Relaxed structures: Sn2GeSi

In Sn2GeSi, every Sn atom was replaced by C or Pb. Each began in the structure of Sn2GeSi, and the atoms and the lattice relaxed within its symmetry.

Sn2GeSi (C2/m), relaxed in r2SCAN (VASP):
{"group": "C2/m", "cell": {"a": 8.482, "b": 8.592, "c": 6.118, "beta": 90.02}, "sites": [["Ge", "4i", 0.128, 0, 0.608], ["Si", "4i", 0.122, 0.5, 0.6057], ["Sn", "8j", 0.125, 0.2531, 0.8538]]}

Sn2GeSi (C2/m), relaxed in LAK (VASP):
{"group": "C2/m", "cell": {"a": 8.631, "b": 8.746, "c": 6.235, "beta": 90.06}, "sites": [["Ge", "4i", 0.1292, 0, 0.6077], ["Si", "4i", 0.1206, 0.5, 0.6056], ["Sn", "8j", 0.1249, 0.2535, 0.8537]]}

Sn2GeSi (C2/m), relaxed in vdW-DF-cx (SIESTA):
{"group": "C2/m", "cell": {"a": 8.554, "b": 8.663, "c": 6.164, "beta": 90.07}, "sites": [["Ge", "4i", 0.1282, 0, 0.6084], ["Si", "4i", 0.1219, 0.5, 0.6059], ["Sn", "8j", 0.1249, 0.2533, 0.8545]]}

C2GeSi (C2/m), relaxed in r2SCAN (VASP):
{"group": "C2/m", "cell": {"a": 5.06, "b": 6.282, "c": 6.178, "beta": 101.64}, "sites": [["C", "8j", 0.1408, 0.258, 0.063], ["Ge", "4i", 0.1994, 0, 0.2985], ["Si", "4i", 0.1932, 0.5, 0.2719]]}

C2GeSi (C2/m), relaxed in PBE (VASP):
{"group": "C2/m", "cell": {"a": 5.075, "b": 6.293, "c": 6.251, "beta": 101.55}, "sites": [["C", "8j", 0.1404, 0.2588, 0.0611], ["Ge", "4i", 0.2002, 0, 0.3013], ["Si", "4i", 0.1933, 0.5, 0.2707]]}

C2GeSi (C2/m), relaxed in vdW-DF-cx (SIESTA):
{"group": "C2/m", "cell": {"a": 5.101, "b": 6.277, "c": 6.233, "beta": 101.66}, "sites": [["C", "8j", 0.1408, 0.258, 0.0631], ["Ge", "4i", 0.1999, 0, 0.2998], ["Si", "4i", 0.1935, 0.5, 0.2726]]}

Pb2GeSi (C2/m), relaxed in r2SCAN (VASP):
{"group": "C2/m", "cell": {"a": 7.894, "b": 9.027, "c": 6.887, "beta": 90.24}, "sites": [["Ge", "4i", 0.1271, 0, 0.397], ["Pb", "8j", 0.1253, 0.2546, 0.1714], ["Si", "4i", 0.1222, 0.5, 0.404]]}

Pb2GeSi (C2/m), relaxed in PBE (VASP):
{"group": "C2/m", "cell": {"a": 7.928, "b": 9.161, "c": 7.008, "beta": 90.17}, "sites": [["Ge", "4i", 0.1274, 0, 0.3966], ["Pb", "8j", 0.1253, 0.2554, 0.1733], ["Si", "4i", 0.1221, 0.5, 0.4049]]}

Pb2GeSi (C2/m), relaxed in LAK (VASP):
{"group": "C2/m", "cell": {"a": 8.077, "b": 9.244, "c": 7.099, "beta": 90.27}, "sites": [["Ge", "4i", 0.1286, 0, 0.3996], ["Pb", "8j", 0.1253, 0.2545, 0.1725], ["Si", "4i", 0.1202, 0.5, 0.4061]]}

Pb2GeSi (C2/m), relaxed in vdW-DF-cx (SIESTA):
{"group": "C2/m", "cell": {"a": 7.899, "b": 9.09, "c": 6.959, "beta": 90.63}, "sites": [["Ge", "4i", 0.1255, 0, 0.3933], ["Pb", "8j", 0.1262, 0.2557, 0.1708], ["Si", "4i", 0.1224, 0.5, 0.4039]]}

Pb2GeSi (C2/m), held on the lattice of Sn2GeSi, relaxed in r2SCAN (VASP):
{"group": "C2/m", "cell": {"a": 8.484, "b": 8.591, "c": 6.116, "beta": 90.02}, "sites": [["Ge", "4i", 0.1285, 0, 0.5994], ["Pb", "8j", 0.1249, 0.2536, 0.8447], ["Si", "4i", 0.1217, 0.5, 0.5971]]}

Pb2GeSi (C2/m), held on the lattice of Sn2GeSi, relaxed in PBE (VASP):
{"group": "C2/m", "cell": {"a": 8.575, "b": 8.695, "c": 6.187, "beta": 90.07}, "sites": [["Ge", "4i", 0.1299, 0, 0.5963], ["Pb", "8j", 0.1249, 0.2531, 0.843], ["Si", "4i", 0.1203, 0.5, 0.5972]]}

Pb2GeSi (C2/m), held on the lattice of Sn2GeSi, relaxed in vdW-DF-cx (SIESTA):
{"group": "C2/m", "cell": {"a": 8.554, "b": 8.663, "c": 6.164, "beta": 90.07}, "sites": [["Ge", "4i", 0.1283, 0, 0.6007], ["Pb", "8j", 0.1249, 0.2542, 0.8453], ["Si", "4i", 0.1219, 0.5, 0.5958]]}
